Computed properties of CoAg2Al2 (R3m)

The starting structure is that of Al (Fm-3m), with 2/5 of the Al replaced by Ag and 1/5 of the Al replaced by Co in one ordered arrangement.

How was it computed?
We optimised the atoms and lattice with plane-wave PBEsol in VASP, keeping the symmetry. We then ran r2SCAN (VASP) and r2SCAN-L (VASP) on the result.

Computing times, on virtual CPUs of a shared Intel Xeon server
Method | k-points | One run
PBEsol (VASP) | 15×15×15 | 3.2 min on 8 CPUs
r2SCAN (VASP) | 15×15×15 | 5.4 min on 12 CPUs
r2SCAN-L (VASP) | 15×15×15 | 20 min on 12 CPUs
One run is the wall time to compute the 5-atom cell from scratch, at fixed geometry with those k-points, plus any analysis of its bands, orbitals and charges, which differs between methods.

r2SCAN-L is an orbital-free form of r2SCAN, which takes the density's Laplacian in place of the kinetic energy density. The density of states is a broadened average over interpolated bands, and can be 20% or more from the value at the Fermi level itself. The spins were started parallel.

Where are the atoms?
The crystal is trigonal (R3m). Its primitive cell in POSCAR format:
CoAg2Al2
1.0
2.8139 0 0
-1.407 -2.4369 0
0 1.6246 -10.7544
Al Co Ag
2 1 2
Direct
0.3985 0.797 0.1956
0.2074 0.4148 0.6222
0.5955 0.191 0.7865
0.996 0.992 0.9879
0.8026 0.6052 0.4078

What is known of its stability?
In PBEsol an antiparallel order lies 4 meV per Co atom lower.

What does the calculation predict?
Formation energy (eV/atom): PBEsol gives 0.012
Spin moment per atom (μB): PBEsol gives 0.19, r2SCAN gives 0.31, r2SCAN-L gives 0.27
Volume per atom (Å³): PBEsol gives 14.75
Density of states within 0.4 eV of E_F (states/eV per atom): PBEsol gives 0.61, r2SCAN gives 0.35, r2SCAN-L gives 0.48

It has no band gap in PBEsol. OFR2 in the program VASP has no result, as it failed a test of convergence.